Crystal record: RbSrTlCl6 (P312)

This crystal was derived from CsPbTlCl6 (P312) by replacing Pb by Sr, then replacing Cs by Rb.

Method
r2SCAN: meta-GGA DFT (our DFT code), gave the structure
HSE06: hybrid DFT (VASP), at the r2SCAN geometry
PBEsol: plane-wave DFT (our DFT code), relaxed for itself
MACE-MPA-0: machine-learned potential, relaxed for itself

Computing times, on virtual CPUs of a shared Intel Xeon server
Method | k-points | One run
r2SCAN (our DFT code) | 4×4×4 | 60 s on 1 CPU
PBEsol (our DFT code) | 4×4×4 | 43 s on 1 CPU
r2SCAN+D4 (our DFT code) | 4×4×4 | 62 s on 1 CPU
mTASK (VASP) | 4×4×4 | not given
HSE06 (VASP) | 2×2×2 | not given
HISS (our DFT code) | 2×2×2 | 52 s on 1 CPU
HSE06+BSE (VASP) | 4×4×3 | not given
MACE-MPA-0 | n/a | under 1 s on 1 CPU
One run is the wall time to compute the 9-atom cell from scratch, at fixed geometry with those k-points, plus any analysis of its bands, orbitals and charges, which differs between methods. The time of a method with +BSE in its name includes its semilocal bands and screening, but not the run whose gap it borrows.

Spin-orbit coupling is left out of the properties listed below, though the crystal holds Tl.

Structure
The crystal is trigonal (P312). Its primitive cell in extended XYZ format, in Å:
9
Lattice="0 -6.254 3.6107 0 6.254 3.6107 -7.0097 0 0" pbc="T T T"
Cl -1.982 2.204 1.486
Cl -1.982 0.184 4.57
Cl -1.982 3.865 4.777
Cl -5.028 2.204 5.736
Cl -5.028 0.184 2.652
Cl -5.028 3.865 2.445
Rb 0 0 0
Tl -3.505 2.085 3.611
Sr -3.505 -2.085 3.611

Rb has 6 Cl at 3.32 Å; Sr has 6 Cl at 2.90 Å; Tl has 6 Cl at 2.62 Å.

Properties
Property | r2SCAN | HSE06 | PBEsol | MACE-MPA-0
Band gap (eV) | 2.99 | 3.83 | 2.61 | n/a
Formation energy (eV/atom) | −1.842 | n/a | −1.635 | −1.716
Volume per atom (Å³) | 35.18 | n/a | 34.50 | 37.43
Bulk modulus (GPa) | n/a | n/a | 12 | 9
Harmonic-mean electron mass (m_e) | 1.108 | n/a | 0.964 | n/a
Mean electronic permittivity | 2.60 | n/a | 2.77 | n/a
Shear modulus (GPa) | n/a | n/a | 4 | 4

In r2SCAN the gap is indirect; the valence edge is mainly Cl p; the conduction edge is mainly Cl p and Tl s. mTASK in the program VASP disagrees on the harmonic-mean electron mass, giving 2.705 m_e. Excitons were added by the Bethe-Salpeter equation (HSE06+BSE, in VASP), on r2SCAN bands moved rigidly to the gap of HSE06. In tests, such excitons' binding energies lay 10 to 90% above those of published calculations. The ions are held still. In a polar crystal their screening weakens the real binding, at times severalfold if it is well under 1 eV. HSE06's gap is often 1 to 3 eV too narrow in a wide-gap crystal, and about 1 eV in a thin film, which puts the excitons too low by as much, and an index up to 15% too high. In HSE06+BSE, the lowest direct exciton's binding energy is 2.01 eV and the lowest bright exciton's energy is 2.35 eV. The binding energy counts from the smallest direct gap, and that exciton is dark or weak.

Stability
At 0 K, r2SCAN finds a vibration that is very soft or unstable.